Trigonal Nb2SnSe6 from first principles

This crystal was built from Hf2SnSe6 (P-3m1; itself made from HfSe2 by substitution) by replacing Hf by Nb.

Method
r2SCAN+D3(BJ): meta-GGA DFT (our DFT code), gave the structure
HSE06+D3(BJ): hybrid DFT (our DFT code), relaxed for itself
rVV10: plane-wave DFT (our DFT code), relaxed for itself

Computing times, on virtual CPUs of a shared AMD EPYC server
Method | k-points | One run
r2SCAN+D3(BJ) (our DFT code) | 10×10×2 | 57 s on 1 CPU
r2SCAN+D3(BJ) (VASP) | 10×10×2 | not given
rVV10 (our DFT code) | 10×10×2 | 36 s on 1 CPU
mTASK (VASP) | 10×10×2 | not given
r2SCAN+rVV10+SOC (our DFT code) | 10×10×2 | 62 s on 2 CPUs
HSE06+D3(BJ) (our DFT code) | 10×10×2 | 39 s on 8 CPUs
PBEsol+DMFT (w2dynamics) | 10×10×2 | not given
One run is the wall time to compute the 9-atom cell from scratch, at fixed geometry with those k-points, plus any analysis of its bands, orbitals and charges, which differs between methods. DMFT's k-points and times are for primitive cells, which can have fewer atoms, and one run covers its bands and all the iterations of its loop.

HSE06+D3(BJ) (our DFT code): In tests on layered crystals, this functional made a layer's own lattice about 1% too small, and put the layers about 3% too close. HSE06+D3(BJ) tends to make a metal's bands too wide and its moments too large, so a GGA is often nearer to measurement. The density of states is a broadened average over interpolated bands, and can be 20% or more from the value at the Fermi level itself.

Properties
Formation energy (eV/atom): r2SCAN+D3(BJ) gives −0.741, HSE06+D3(BJ) gives −0.707, rVV10 gives −0.571
Volume per atom (Å³): r2SCAN+D3(BJ) gives 23.37, HSE06+D3(BJ) gives 21.51, rVV10 gives 24.19
Bulk modulus (GPa): HSE06+D3(BJ) gives 52, rVV10 gives 40
Density of states at E_F (states/eV per atom): r2SCAN+D3(BJ) gives 0.49, HSE06+D3(BJ) gives 0.40, rVV10 gives 0.55
Shear modulus (GPa): HSE06+D3(BJ) gives 35, rVV10 gives 23

It has no band gap in r2SCAN+D3(BJ), and the states at the Fermi level are mainly Nb d. It has none in HSE06+D3(BJ) either. Dynamical mean-field theory (PBEsol+DMFT in w2dynamics; U = 3 eV and J = 0.48 eV on Nb d; a static U of 3 eV on Se p) describes the paramagnet at 600 K. Such results depend on U and J, and some true Mott insulators stay metals. The paramagnet is a Fermi liquid. It has a mass enhancement of 1.2 and no large unscreened d moment.

Stability
At 0 K, r2SCAN+D3(BJ) finds no imaginary vibration at the zone centre.

Structure
data_Nb2SnSe6
_symmetry_space_group_name_H-M 'P-3m1'
_symmetry_Int_Tables_number 164
_cell_length_a 3.612
_cell_length_b 3.612
_cell_length_c 18.612
_cell_angle_alpha 90
_cell_angle_beta 90
_cell_angle_gamma 120
loop_
_atom_site_label
_atom_site_fract_x
_atom_site_fract_y
_atom_site_fract_z
Se1 0.6667 0.3333 0.0792
Se2 0.6667 0.3333 0.4117
Se3 0.3333 0.6667 0.2501
Sn1 0 0 0.5
Nb1 0 0 0.1647